Relaxed structures: Zn3S2Se

In Zn3S2Se, one Zn atom in 15 (next to 2 S and 2 Se) was replaced by Al, Ga or Cd. All runs used one cell of 30 atoms, in which the atoms and the lattice relaxed.

Al substituting for Zn (next to 2 S and 2 Se) in Zn3S2Se (Imm2), 1 in 15, relaxed in PBEsol (VASP):
30
Lattice="-5.8233 -5.8129 -2.7427 5.8233 -5.8129 2.7427 -7.7604 0 5.4768" pbc="T T T"
Al -5.825 -5.813 -2.652
Zn -3.856 -7.807 -0.035
Zn -3.856 -3.819 -0.035
S -3.899 -9.668 1.371
S 0 -9.706 1.356
Se -7.776 -5.813 1.372
Se -3.882 -5.813 1.369
Se 0.015 -5.813 1.365
S -3.899 -1.958 1.371
S 0 -1.92 1.356
Zn -5.838 -9.58 2.68
Zn -1.978 -9.635 2.7
Zn -5.838 -2.045 2.68
Zn -1.978 -1.991 2.7
Zn -5.824 -5.813 2.833
Zn -1.934 -5.813 2.823
Zn -9.695 -5.813 2.862
Zn 1.927 -5.813 2.861
S -9.696 -7.772 4.114
S -5.808 -7.759 4.121
S -1.932 -7.77 4.096
S -9.696 -3.854 4.114
S -5.808 -3.867 4.121
S -1.932 -3.856 4.096
Zn -7.752 -7.801 5.411
Zn -3.858 -7.847 5.411
Zn -7.752 -3.825 5.411
Zn -3.858 -3.779 5.411
Se -3.859 -5.813 6.855
Se -0.016 -5.813 6.857

Ga substituting for Zn (next to 2 S and 2 Se) in Zn3S2Se (Imm2), 1 in 15, relaxed in PBEsol (VASP):
30
Lattice="-5.7903 -5.8364 -2.7342 5.7903 -5.8364 2.7342 -7.7226 0 5.4728" pbc="T T T"
Ga -5.791 -5.836 -2.577
Zn -3.834 -7.87 -0.03
Zn -3.834 -3.802 -0.03
Se -3.862 -5.836 1.336
S -3.841 -9.718 1.38
S 0.003 -9.593 1.418
Se -7.708 -5.836 1.351
Se 0 -5.836 1.37
S 0.003 -2.08 1.418
S -3.841 -1.955 1.38
Zn -5.794 -9.644 2.667
Zn -1.938 -9.639 2.723
Zn -5.794 -2.029 2.667
Zn -1.938 -2.034 2.723
Zn -9.641 -5.836 2.821
Zn -5.78 -5.836 2.824
Zn -1.942 -5.836 2.82
Zn 1.925 -5.836 2.847
S -9.652 -7.791 4.092
S -5.802 -7.799 4.086
S -1.948 -7.778 4.115
S -9.652 -3.882 4.092
S -5.802 -3.874 4.086
S -1.948 -3.894 4.115
Zn -3.881 -7.865 5.415
Zn -7.723 -7.807 5.414
Zn -7.723 -3.866 5.414
Zn -3.881 -3.808 5.415
Se -3.898 -5.836 6.796
Se 0.023 -5.836 6.784

Cd substituting for Zn (next to 2 S and 2 Se) in Zn3S2Se (Imm2), 1 in 15, relaxed in PBEsol (VASP):
30
Lattice="-5.8077 -5.8202 -2.7382 5.8077 -5.8202 2.7382 -7.7431 0 5.4753" pbc="T T T"
Cd -5.811 -5.82 -2.648
Zn -3.839 -7.846 -0.027
Zn -3.839 -3.794 -0.027
Se -3.87 -5.82 1.348
S -3.844 -9.69 1.379
Se -7.71 -5.82 1.358
Se -0.027 -5.82 1.37
S -3.844 -1.95 1.379
S 0.007 -9.555 1.46
S 0.007 -2.085 1.46
Zn -5.8 -9.616 2.659
Zn -1.941 -9.613 2.731
Zn -5.8 -2.024 2.659
Zn -1.941 -2.027 2.731
Zn -9.64 -5.82 2.825
Zn -5.79 -5.82 2.831
Zn -1.958 -5.82 2.834
Zn 1.9 -5.82 2.843
S -9.675 -7.771 4.101
S -5.825 -7.784 4.088
S -1.955 -7.759 4.129
S -9.675 -3.87 4.101
S -5.825 -3.857 4.088
S -1.955 -3.882 4.129
Zn -7.745 -7.8 5.427
Zn -3.902 -7.849 5.413
Zn -7.745 -3.841 5.427
Zn -3.902 -3.791 5.413
Se 0.12 -5.82 6.745
Se -4.001 -5.82 6.751
